SnGe2S5O (P1)

This crystal was modelled from SnGe2O6 (C2; itself made from GeO2 by substitution) by replacing 83.3% of the O by S in an ordered pattern.

We optimised the atoms and lattice with plane-wave r2SCAN in VASP. We then ran the hybrid HSE06@PBE (GPAW) on the result. For comparison we relaxed it with PBEsol (GPAW).

Computing times, on virtual CPUs of a shared server
Method | k-points | One run
r2SCAN (VASP) | 6×6×5 | not given
r2SCAN (GPAW) | 6×6×5 | 19 min on 8 CPUs
PBEsol (GPAW) | 6×6×5 | 6.3 min on 8 CPUs
HSE06@PBE (GPAW) | 4×4×3 | 7.4 min on 6 CPUs
One run is the wall time to compute the 9-atom cell from scratch, at fixed geometry with those k-points, plus any analysis of its bands, orbitals and charges, which differs between methods.

The formation energy's elemental references include the S8 molecule.

The crystal is triclinic (P1). Its primitive cell in JSON:
{"lattice_angstrom": [[0.273, -5.4401, 2.7589], [-0.0227, -5.4946, -2.8568], [6.9144, -0.1493, 0.3479]], "species": ["S", "S", "S", "S", "S", "O", "Ge", "Ge", "Sn"], "fractional": [[0.7276, 0.2122, 0.7296], [0.0126, 0.6748, 0.0917], [0.3547, 0.0787, 0.3861], [0.69, 0.3811, 0.2944], [0.3349, 0.9775, 0.9175], [0.8659, 0.6711, 0.5738], [0.5614, 0.9885, 0.6564], [0.9805, 0.478, 0.3481], [0.4723, 0.538, 0.0024]]}

Band gap (eV): r2SCAN gives 2.04, HSE06@PBE gives 2.62, PBEsol gives 1.50
Formation energy (eV/atom): r2SCAN gives −0.545, PBEsol gives −0.477
Volume per atom (Å³): r2SCAN gives 23.51, PBEsol gives 22.70
Harmonic-mean electron mass (m_e): r2SCAN gives 0.465, PBEsol gives 0.384

In r2SCAN the gap is indirect; the valence edge is mainly S p; the conduction edge is mainly S p and Sn s.

At 0 K, the machine-learned potential MACE-MPA-0+D3(BJ) finds no imaginary vibration in a supercell of 72 atoms. Its r2SCAN energy of mixing from SnGe2O6 and SnGe2S6 in the C2 structure is +22 meV/atom.